Relaxed structures: SnSiO4

Biaxial strain was applied to SnSiO4 in the (001) plane. Positive strain is tensile. Indices refer to the conventional cell of the ordered crystal (P21/c). On the tetragonal axes of the simpler crystal in which Si and Sn aren't told apart, (001) is of the type {101}. The atoms and the rest of the lattice relaxed, so that the only stress is the imposed one.

SnSiO4 (P21/c), -2.4% biaxial strain in the (001) plane, relaxed in r2SCAN (VASP):
{"group": "P2_1/c", "cell": {"a": 5.142, "b": 4.428, "c": 5.333, "beta": 110.55}, "sites": [["O", "4e", 0.1733, 0.155, 0.3809], ["O", "4e", 0.375, 0.7187, 0.6821], ["Si", "2d", 0.5, 0, 0.5], ["Sn", "2a", 0, 0, 0]]}

SnSiO4 (P21/c), -2.4% biaxial strain in the (001) plane, relaxed in PBEsol (VASP):
{"group": "P2_1/c", "cell": {"a": 5.15, "b": 4.441, "c": 5.337, "beta": 110.41}, "sites": [["O", "4e", 0.1721, 0.1534, 0.3816], ["O", "4e", 0.3753, 0.7182, 0.6832], ["Si", "2d", 0.5, 0, 0.5], ["Sn", "2a", 0, 0, 0]]}

SnSiO4 (P21/c), -1.2% biaxial strain in the (001) plane, relaxed in r2SCAN (VASP):
{"group": "P2_1/c", "cell": {"a": 5.205, "b": 4.483, "c": 5.306, "beta": 111.05}, "sites": [["O", "4e", 0.1751, 0.1564, 0.3822], ["O", "4e", 0.3743, 0.716, 0.6818], ["Si", "2d", 0.5, 0, 0.5], ["Sn", "2a", 0, 0, 0]]}

SnSiO4 (P21/c), -1.2% biaxial strain in the (001) plane, relaxed in PBEsol (VASP):
{"group": "P2_1/c", "cell": {"a": 5.214, "b": 4.496, "c": 5.31, "beta": 110.92}, "sites": [["O", "4e", 0.174, 0.1549, 0.383], ["O", "4e", 0.3747, 0.7155, 0.6827], ["Si", "2d", 0.5, 0, 0.5], ["Sn", "2a", 0, 0, 0]]}

SnSiO4 (P21/c), +1.2% biaxial strain in the (001) plane, relaxed in r2SCAN (VASP):
{"group": "P2_1/c", "cell": {"a": 5.332, "b": 4.592, "c": 5.266, "beta": 112.14}, "sites": [["O", "4e", 0.1783, 0.1583, 0.3848], ["O", "4e", 0.3731, 0.7097, 0.6818], ["Si", "2d", 0.5, 0, 0.5], ["Sn", "2a", 0, 0, 0]]}

SnSiO4 (P21/c), +1.2% biaxial strain in the (001) plane, relaxed in PBEsol (VASP):
{"group": "P2_1/c", "cell": {"a": 5.34, "b": 4.605, "c": 5.269, "beta": 112.03}, "sites": [["O", "4e", 0.1774, 0.1568, 0.3856], ["O", "4e", 0.3735, 0.7093, 0.6821], ["Si", "2d", 0.5, 0, 0.5], ["Sn", "2a", 0, 0, 0]]}

SnSiO4 (P21/c), +2.4% biaxial strain in the (001) plane, relaxed in r2SCAN (VASP):
{"group": "P2_1/c", "cell": {"a": 5.395, "b": 4.646, "c": 5.252, "beta": 112.73}, "sites": [["O", "4e", 0.1799, 0.1588, 0.3861], ["O", "4e", 0.3724, 0.7063, 0.6822], ["Si", "2d", 0.5, 0, 0.5], ["Sn", "2a", 0, 0, 0]]}

SnSiO4 (P21/c), +2.4% biaxial strain in the (001) plane, relaxed in PBEsol (VASP):
{"group": "P2_1/c", "cell": {"a": 5.404, "b": 4.659, "c": 5.255, "beta": 112.62}, "sites": [["O", "4e", 0.1791, 0.1574, 0.3869], ["O", "4e", 0.3728, 0.706, 0.6821], ["Si", "2d", 0.5, 0, 0.5], ["Sn", "2a", 0, 0, 0]]}

SnSiO4 (P21/c), +2.4% biaxial strain in the (001) plane, other dimensions held, relaxed in r2SCAN (VASP):
{"group": "P2_1/c", "cell": {"a": 5.395, "b": 4.646, "c": 5.301, "beta": 112.04}, "sites": [["O", "4e", 0.1798, 0.1591, 0.3842], ["O", "4e", 0.3719, 0.7081, 0.6829], ["Si", "2d", 0.5, 0, 0.5], ["Sn", "2a", 0, 0, 0]]}

SnSiO4 (P21/c), +2.4% biaxial strain in the (001) plane, other dimensions held, relaxed in PBEsol (VASP):
{"group": "P2_1/c", "cell": {"a": 5.404, "b": 4.659, "c": 5.304, "beta": 111.92}, "sites": [["O", "4e", 0.179, 0.1578, 0.3849], ["O", "4e", 0.3722, 0.7078, 0.6832], ["Si", "2d", 0.5, 0, 0.5], ["Sn", "2a", 0, 0, 0]]}
